Relaxed structures: Pb2SnSe3

In Pb2SnSe3, every Pb atom was replaced by Mg or Cd. Each began in the structure of Pb2SnSe3, and the atoms and the lattice relaxed within its symmetry.

Cd2SnSe3 (P-3m1), held on the lattice of Pb2SnSe3, relaxed in PBE:
{"group": "P-3m1", "cell": {"a": 4.359, "c": 10.686}, "sites": [["Cd", "2d", "1/3", "2/3", 0.839], ["Se", "1a", 0, 0, 0], ["Se", "2d", "1/3", "2/3", 0.3212], ["Sn", "1b", 0, 0, 0.5]]}
